Relaxed structures: CdTe

A uniaxial stress strained CdTe along [001]. Positive strain is tensile. The atoms and the rest of the lattice relaxed, so that the only stress is the imposed one.

CdTe (F-43m), -1.6% uniaxial strain along [001], relaxed in PBE (GPAW):
{"group": "I-4m2", "cell": {"a": 4.693, "c": 6.49}, "sites": [["Cd", "2a", 0, 0, 0], ["Te", "2c", 0, 0.5, 0.25]]}

CdTe (F-43m), -0.8% uniaxial strain along [001], relaxed in PBE (GPAW):
{"group": "I-4m2", "cell": {"a": 4.678, "c": 6.542}, "sites": [["Cd", "2a", 0, 0, 0], ["Te", "2d", 0, 0.5, 0.75]]}

CdTe (F-43m), +0.8% uniaxial strain along [001], relaxed in PBE (GPAW):
{"group": "I-4m2", "cell": {"a": 4.649, "c": 6.648}, "sites": [["Cd", "2a", 0, 0, 0], ["Te", "2d", 0, 0.5, 0.75]]}

CdTe (F-43m), +1.6% uniaxial strain along [001], relaxed in PBE (GPAW):
{"group": "I-4m2", "cell": {"a": 4.635, "c": 6.701}, "sites": [["Cd", "2a", 0, 0, 0], ["Te", "2d", 0, 0.5, 0.75]]}

CdTe (F-43m), +1.6% uniaxial strain along [001], other dimensions held, relaxed in PBE (GPAW):
{"group": "I-4m2", "cell": {"a": 4.664, "c": 6.701}, "sites": [["Cd", "2a", 0, 0, 0], ["Te", "2d", 0, 0.5, 0.75]]}
